Relaxed structures: TaNbC2

In TaNbC2, every Ta atom was replaced by Ti, Hf or W. Each began in the structure of TaNbC2, and the atoms and the lattice relaxed within its symmetry.

TaNbC2 (P4/mmm), relaxed in r2SCAN (VASP):
{"group": "P4/mmm", "cell": {"a": 3.174, "c": 4.485}, "sites": [["C", "1b", 0, 0, 0.5], ["C", "1c", 0.5, 0.5, 0], ["Nb", "1d", 0.5, 0.5, 0.5], ["Ta", "1a", 0, 0, 0]]}

TaNbC2 (P4/mmm), relaxed in RPBE (SIESTA):
{"group": "P4/mmm", "cell": {"a": 3.182, "c": 4.498}, "sites": [["C", "1b", 0, 0, 0.5], ["C", "1c", 0.5, 0.5, 0], ["Nb", "1d", 0.5, 0.5, 0.5], ["Ta", "1a", 0, 0, 0]]}

HfNbC2 (P4/mmm), relaxed in r2SCAN (VASP):
{"group": "P4/mmm", "cell": {"a": 3.23, "c": 4.557}, "sites": [["C", "1b", 0, 0, 0.5], ["C", "1c", 0.5, 0.5, 0], ["Hf", "1a", 0, 0, 0], ["Nb", "1d", 0.5, 0.5, 0.5]]}

HfNbC2 (P4/mmm), relaxed in RPBE (SIESTA):
{"group": "P4/mmm", "cell": {"a": 3.247, "c": 4.579}, "sites": [["C", "1b", 0, 0, 0.5], ["C", "1c", 0.5, 0.5, 0], ["Hf", "1a", 0, 0, 0], ["Nb", "1d", 0.5, 0.5, 0.5]]}

WNbC2 (P4/mmm), unstable to distortion according to a learned potential, relaxed in PBEsol (VASP):
{"group": "P4/mmm", "cell": {"a": 3.11, "c": 4.383}, "sites": [["C", "1b", 0, 0, 0.5], ["C", "1c", 0.5, 0.5, 0], ["Nb", "1d", 0.5, 0.5, 0.5], ["W", "1a", 0, 0, 0]]}

WNbC2 (P4/mmm), unstable to distortion according to a learned potential, relaxed in r2SCAN (VASP):
{"group": "P4/mmm", "cell": {"a": 3.136, "c": 4.421}, "sites": [["C", "1b", 0, 0, 0.5], ["C", "1c", 0.5, 0.5, 0], ["Nb", "1d", 0.5, 0.5, 0.5], ["W", "1a", 0, 0, 0]]}

WNbC2 (P4/mmm), held on the lattice of TaNbC2, relaxed in PBEsol (VASP):
{"group": "P4/mmm", "cell": {"a": 3.144, "c": 4.445}, "sites": [["C", "1b", 0, 0, 0.5], ["C", "1c", 0.5, 0.5, 0], ["Nb", "1d", 0.5, 0.5, 0.5], ["W", "1a", 0, 0, 0]]}

WNbC2 (P4/mmm), held on the lattice of TaNbC2, relaxed in r2SCAN (VASP):
{"group": "P4/mmm", "cell": {"a": 3.174, "c": 4.485}, "sites": [["C", "1b", 0, 0, 0.5], ["C", "1c", 0.5, 0.5, 0], ["Nb", "1d", 0.5, 0.5, 0.5], ["W", "1a", 0, 0, 0]]}
